Relaxed structures: Hf2Zr2CN3

In Hf2Zr2CN3, a fraction x of the C atoms was replaced by Si. Every composition used one cell of 16 atoms with 2 of these sites, and the atoms and the lattice relaxed.

Hf2Zr2CN3 (C2/m), relaxed in PBE (VASP):
{"group": "C2/m", "cell": {"a": 5.633, "b": 3.25, "c": 10.79, "beta": 100.06}, "sites": [["C", "2a", 0, 0, 0], ["Hf", "4i", 0.1257, 0, 0.3774], ["N", "2d", 0, 0.5, 0.5], ["N", "4i", 0.2466, 0, 0.7401], ["Zr", "4i", 0.1255, 0.5, 0.8759]]}

Hf2Zr2SiN3 (C2/m), relaxed in PBE (VASP) (doubtful: the cells may differ in a second way, such as a distortion that only some of them made, so their differences needn't come from the stated change):
{"group": "C2/m", "cell": {"a": 5.585, "b": 3.221, "c": 12.266, "beta": 97.56}, "sites": [["Hf", "4i", 0.1344, 0, 0.389], ["N", "2d", 0, 0.5, 0.5], ["N", "4i", 0.2273, 0, 0.7111], ["Si", "2a", 0, 0, 0], ["Zr", "4i", 0.0901, 0.5, 0.8211]]}
